TiWRhAl3 (Amm2)

TiWRhAl3 was built from TiWPtAl3 (Amm2; itself made from TiAl2 by substitution) by replacing Pt by Rh.

We optimised the atoms and lattice with plane-wave r2SCAN, keeping the symmetry. For comparison we relaxed it with the hybrid HSE06.

Computing times, on virtual CPUs of a shared AMD EPYC server
Method | k-points | One run
r2SCAN | 10×12×12 | 2.5 min on 1 CPU
r2SCAN+SOC | 10×12×12 | 4 min on 2 CPUs
HSE06 | 8×10×10 | 2.3 min on 8 CPUs
One run is the wall time to compute the 6-atom cell from scratch, at fixed geometry with those k-points, plus any analysis of its bands, orbitals and charges, which differs between methods.

The plasma energy is the unscreened one, from the bands' slopes on the Fermi surface, which was sampled on a fine grid of its own, and not on the k-mesh. It is not the plasmon's energy, which is shifted by transitions between bands. Among metals that have been measured, Drude fits to optical data mostly come within 10% of such values for simple and noble metals. They are up to about 40% lower for transition metals and their compounds, and lower still for strongly correlated ones. The mean over directions is a root mean square. Spin-orbit coupling can matter with W: in tests on metals with 5d elements, it lowered the plasma energy by 5% typically and 17% at most. The product ρλ of resistivity and mean free path follows from the Fermi surface alone, which was sampled on a fine grid of its own, and not on the k-mesh. It assumes one mean free path λ for all electrons, and gives neither ρ nor λ by itself. The smaller it is, the less resistivity a thin film's or wire's surfaces add. As a guide to real films it is rough: among metals that have been measured, fits to resistivity against thickness match it for some, and are larger for most, at times tenfold. The mean over directions is a harmonic one. Spin-orbit coupling can matter with W: in tests on W and Pt, it raised ρλ by 10 to 25%. HSE06 tends to make a metal's bands too wide and its moments too large, so a GGA is often nearer to measurement.

The crystal is orthorhombic (Amm2). Its primitive cell in POSCAR format:
TiWRhAl3
1.0
4.2058 0 0
0 1.724 6.1342
0 -1.724 6.1342
Al Ti W Rh
3 1 1 1
Direct
0 0.4962 0.4962
0.5 0.9979 0.9979
0.5 0.6795 0.6795
0 0.8284 0.8284
0 0.1571 0.1571
0.5 0.3409 0.3409

Property | r2SCAN | HSE06
Formation energy (eV/atom) | −0.468 | −0.514
Volume per atom (Å³) | 14.83 | 14.77
Drude plasma energy (mean over directions), in eV | 3.12 | n/a
Resistivity times mean free path, ρλ (mean over directions), in 10⁻¹⁶ Ω m² | 18.7 | n/a

It has no band gap in r2SCAN, and the states at the Fermi level are mainly W d and Ti d. It has none in HSE06 either.

At 0 K, PBEsol in a DFT program finds an imaginary vibration in a supercell of 288 atoms, which may only come from too few k-points.